Relaxed structures: BaAu2GaGe

Films of BaAu2GaGe with (100) faces were cut to different thicknesses. Each has the bulk's composition, and bare surfaces. Indices refer to the conventional cell of the ordered crystal (P4/nmm). The in-plane lattice was held at the bulk's, and all atoms relaxed.

BaAu2GaGe (P4/nmm), relaxed in PBEsol:
{"group": "P4/nmm", "origin": 2, "cell": {"a": 4.58, "c": 10.481}, "sites": [["Au", "2a", 0.25, 0.75, 0], ["Au", "2c", 0.25, 0.25, 0.375], ["Ba", "2c", 0.25, 0.25, 0.7519], ["Ga", "2b", 0.25, 0.75, 0.5], ["Ge", "2c", 0.25, 0.25, 0.1266]]}

BaAu2GaGe (P4/nmm), relaxed in r2SCAN+SOC:
{"group": "P4/nmm", "origin": 2, "cell": {"a": 4.62, "c": 10.546}, "sites": [["Au", "2a", 0.25, 0.75, 0], ["Au", "2c", 0.25, 0.25, 0.3775], ["Ba", "2c", 0.25, 0.25, 0.752], ["Ga", "2b", 0.25, 0.75, 0.5], ["Ge", "2c", 0.25, 0.25, 0.1262]]}

The (100) surface of BaAu2GaGe (P4/nmm), 4.6 Å film, relaxed in r2SCAN:
10
Lattice="4.6265 0 0 0 10.5916 0 0 0 15.29" pbc="T T F"
Ba 0 8.422 6.099
Au 2.313 0.299 6.304
Ge 0 1.105 6.49
Ga 2.313 4.775 7.018
Au 0 3.491 7.248
Au 2.313 7.1 8.042
Ga 0 5.816 8.272
Ge 2.313 9.487 8.8
Au 0 10.293 8.986
Ba 2.313 2.17 9.191

The (100) surface of BaAu2GaGe (P4/nmm), 4.6 Å film, relaxed in PBEsol:
10
Lattice="4.5801 0 0 0 10.4806 0 0 0 15.29" pbc="T T F"
Ba 0 8.322 6.127
Au 2.29 0.238 6.317
Ge 0 1.088 6.496
Ga 2.29 4.712 6.976
Au 0 3.464 7.239
Au 2.29 7.017 8.051
Ga 0 5.769 8.314
Ge 2.29 9.392 8.794
Au 0 10.243 8.973
Ba 2.29 2.159 9.163

The (100) surface of BaAu2GaGe (P4/nmm), 6.9 Å film, relaxed in r2SCAN:
15
Lattice="4.6265 0 0 0 10.5916 0 0 0 17.5801" pbc="T T F"
Au 2.313 0.137 6.313
Ge 0 1.138 6.338
Ba 0 8.093 6.36
Ga 2.313 5.219 6.717
Au 0 3.818 6.804
Ba 2.313 2.453 8.79
Ga 0 5.531 8.79
Au 2.313 6.81 8.79
Ge 2.313 9.371 8.79
Au 0 10.554 8.79
Au 0 3.818 10.776
Ga 2.313 5.219 10.863
Ge 0 1.138 11.242
Ba 0 8.093 11.22
Au 2.313 0.137 11.267

The (100) surface of BaAu2GaGe (P4/nmm), 6.9 Å film, relaxed in PBEsol:
15
Lattice="4.5801 0 0 0 10.4806 0 0 0 17.5801" pbc="T T F"
Ge 0 1.148 6.331
Au 2.29 0.103 6.374
Ba 0 8.011 6.416
Au 0 3.755 6.815
Ga 2.29 5.141 6.753
Au 0 0.005 8.79
Ba 2.29 2.435 8.79
Ga 0 5.476 8.79
Au 2.29 6.767 8.79
Ge 2.29 9.303 8.79
Au 0 3.755 10.765
Ga 2.29 5.141 10.827
Au 2.29 0.103 11.206
Ge 0 1.148 11.249
Ba 0 8.011 11.164

The (100) surface of BaAu2GaGe (P4/nmm), 9.2 Å film, relaxed in r2SCAN:
20
Lattice="4.6265 0 0 0 10.5916 0 0 0 19.8701" pbc="T T F"
Ge 0 1.139 6.41
Ba 0 8.007 6.393
Au 2.313 0.087 6.464
Ga 2.313 5.181 6.478
Au 0 3.839 6.663
Au 2.313 6.609 8.733
Ge 2.313 9.218 8.691
Ba 2.313 2.553 8.757
Ga 0 5.345 8.846
Au 0 10.534 8.849
Au 2.313 0.058 11.022
Ga 2.313 5.247 11.024
Au 0 3.982 11.138
Ba 0 8.039 11.113
Ge 0 1.373 11.179
Au 2.313 6.752 13.207
Ga 0 5.411 13.392
Au 0 10.505 13.406
Ba 2.313 2.584 13.477
Ge 2.313 9.452 13.46

The (100) surface of BaAu2GaGe (P4/nmm), 9.2 Å film, relaxed in PBEsol:
20
Lattice="4.5801 0 0 0 10.4806 0 0 0 19.8701" pbc="T T F"
Ge 0 1.169 6.416
Ga 2.29 5.115 6.497
Ba 0 7.911 6.452
Au 2.29 0.071 6.583
Au 0 3.809 6.656
Au 2.29 6.538 8.735
Ba 2.29 2.55 8.769
Ga 0 5.282 8.847
Ge 2.29 9.108 8.766
Au 0 10.445 8.812
Ga 2.29 5.198 11.023
Au 2.29 0.036 11.058
Ge 0 1.373 11.104
Au 0 3.942 11.135
Ba 0 7.931 11.101
Au 2.29 6.672 13.214
Au 0 10.41 13.287
Ba 2.29 2.569 13.418
Ga 0 5.366 13.373
Ge 2.29 9.311 13.454

The (100) surface of BaAu2GaGe (P4/nmm), 9.2 Å film, relaxed in r2SCAN+SOC:
20
Lattice="4.6203 0 0 0 10.5454 0 0 0 19.8701" pbc="T T F"
Ge 0 1.141 6.422
Ba 0 7.982 6.396
Au 2.31 0.097 6.466
Ga 2.31 5.143 6.498
Au 0 3.82 6.673
Au 2.31 6.583 8.736
Ge 2.31 9.183 8.683
Ba 2.31 2.548 8.768
Ga 0 5.323 8.845
Au 0 10.491 8.874
Au 2.31 0.054 10.996
Ga 2.31 5.223 11.025
Au 0 3.962 11.134
Ba 0 7.997 11.102
Ge 0 1.362 11.187
Au 2.31 6.726 13.197
Ga 0 5.402 13.372
Ge 2.31 9.404 13.448
Au 0 10.449 13.404
Ba 2.31 2.564 13.474
